Trigonal Li6CdGa5 from first principles

This crystal was built from Li6CdIn5 (P3m1; itself made from LiIn by substitution) by replacing In by Ga.

How was it computed?
PBEsol: plane-wave DFT (GPAW), gave the structure
SevenNet-0: machine-learned potential, relaxed for itself

Computing times, on virtual CPUs of a shared server
Method | k-points | One run
PBEsol (GPAW) | 8×8×3 | 56 s on 2 CPUs
SevenNet-0 | n/a | under 1 s on 1 CPU
One run is the wall time to compute the 12-atom cell from scratch, at fixed geometry with those k-points, plus any analysis of its bands, orbitals and charges, which differs between methods.

The density of states is a broadened average over interpolated bands, and can be 20% or more from the value at the Fermi level itself. The orbitals' densities at the program's own Fermi level add up to more than the PBEsol density of states. Two such values in three are over 10% too low, and some by half.

Where are the atoms?
The crystal is trigonal (P3m1). Its primitive cell in fractional coordinates:
a, b, c = 4.419, 4.419, 10.883 Å; α, β, γ = 90°, 90°, 120°
Li 0.3333 0.6667 0.1709
Li 0 0 0.2475
Li 0 0 0.4982
Li 0.6667 0.3333 0.5835
Li 0.6667 0.3333 0.8337
Li 0.3333 0.6667 0.9161
Cd 0.6667 0.3333 0.3347
Ga 0 0 0.9963
Ga 0.6667 0.3333 0.081
Ga 0.3333 0.6667 0.422
Ga 0.3333 0.6667 0.6655
Ga 0 0 0.7508

What is known of its stability?
At 0 K, SevenNet-0 finds no imaginary vibration in a supercell of 48 atoms.

What does the calculation predict?
Property | Method and value
Formation energy (eV/atom) | PBEsol gives −0.333, SevenNet-0 gives −0.311
Volume per atom (Å³) | PBEsol gives 15.33, SevenNet-0 gives 15.85
Bulk modulus (GPa) | SevenNet-0 gives 35
Density of states within 0.4 eV of E_F (states/eV per atom) | PBEsol gives 0.14

It has no band gap in PBEsol.